Relaxed structures: Se

One point defect at a time was put into pure Se: Se vacancy; H interstitial; O interstitial. The perfect cell has 27 atoms. Its lattice was held, and the atoms relaxed.

Se (P3121), relaxed in PBEsol (VASP):
{"group": "P3_121", "cell": {"a": 4.034, "c": 5.129}, "sites": [["Se", "3b", 0, 0.7512, "1/6"]]}

A neutral Se vacancy in Se (P3121), 27-atom cell, relaxed in PBEsol (VASP):
{"group": "C2", "cell": {"a": 12.412, "b": 12.102, "c": 8.668, "beta": 92.02}, "sites": [["Se", "2b", 0, 0.3485, 0.5], ["Se", "2b", 0, 0.6941, 0.5], ["Se", "4c", 0.0671, 0.8219, 0.31], ["Se", "4c", 0.0682, 0.4805, 0.3078], ["Se", "4c", 0.0693, 0.1478, 0.313], ["Se", "4c", 0.0951, 0.9928, 0.0343], ["Se", "4c", 0.0962, 0.6541, 0.0287], ["Se", "4c", 0.0969, 0.3206, 0.026], ["Se", "4c", 0.165, 0.1957, 0.8305], ["Se", "4c", 0.1663, 0.5264, 0.8378], ["Se", "4c", 0.1686, 0.8637, 0.8351], ["Se", "4c", 0.2394, 0.321, 0.6397], ["Se", "4c", 0.2395, 0.9849, 0.6408], ["Se", "4c", 0.2428, 0.6553, 0.6467]]}

A neutral H interstitial in Se (P3121), 27-atom cell, relaxed in PBEsol (VASP):
28
Lattice="6.0511 -3.4936 5.1292 0 -6.9872 -5.1292 6.0511 3.4936 -5.1292" pbc="T T T"
Se 7.141 -3.515 -8.625
Se 5.665 -2.693 -6.911
Se 9.611 -4.347 -5.154
Se 7.621 -0.879 -5.15
Se 3.626 -0.827 -5.152
Se 5.615 2.634 -5.17
Se 1.591 -4.378 -5.128
Se 5.622 -4.604 -4.919
Se 11.058 -3.254 -3.479
Se 5.088 -7.045 -3.429
Se 9.182 -6.981 -3.401
Se 7.089 -3.55 -3.397
Se 3.124 -3.539 -3.431
Se 5.13 0.024 -3.434
Se 9.114 0.002 -3.424
H 11.413 -4.749 -2.628
Se 3.571 -6.128 -1.742
Se 7.666 -6.122 -1.693
Se 1.601 -2.639 -1.731
Se 5.616 -2.572 -1.737
Se 9.539 -2.509 -1.652
Se 3.619 0.857 -1.712
Se 7.641 0.907 -1.686
Se 5.615 -4.311 -0.024
Se 3.58 -0.924 -0.043
Se 7.655 -0.847 0.019
Se 7.107 -3.464 1.695
Se 5.597 -2.573 3.376

A neutral O interstitial in Se (P3121), 27-atom cell, relaxed in PBEsol (VASP):
28
Lattice="6.0511 -3.4936 5.1292 0 -6.9872 -5.1292 6.0511 3.4936 -5.1292" pbc="T T T"
O 6.632 -2.426 -7.663
Se 5.191 -2.413 -6.524
Se 9.55 -4.358 -5.099
Se 5.474 -4.306 -5.089
Se 7.537 -0.874 -5.091
Se 5.582 2.619 -5.109
Se 1.312 -7.16 -3.673
Se 5.132 -7.043 -3.411
Se 2.971 -3.501 -3.393
Se 7.033 -3.524 -3.395
Se 4.941 -0.025 -3.413
Se 9.073 -0.039 -3.395
Se 9.028 -6.986 -3.347
Se 10.958 -3.437 -3.342
Se 3.593 -6.171 -1.726
Se 7.478 -6.105 -1.673
Se 5.522 -2.66 -1.694
Se 1.479 -2.64 -1.675
Se 9.433 -2.539 -1.657
Se 3.504 0.804 -1.655
Se 7.535 0.863 -1.721
Se 7.522 -7.853 0.023
Se 5.498 -4.39 0.031
Se 3.651 -1.012 -0.018
Se 7.536 -0.86 0.031
Se 9.346 -4.3 0.079
Se 6.984 -3.504 1.755
Se 5.479 -2.627 3.456
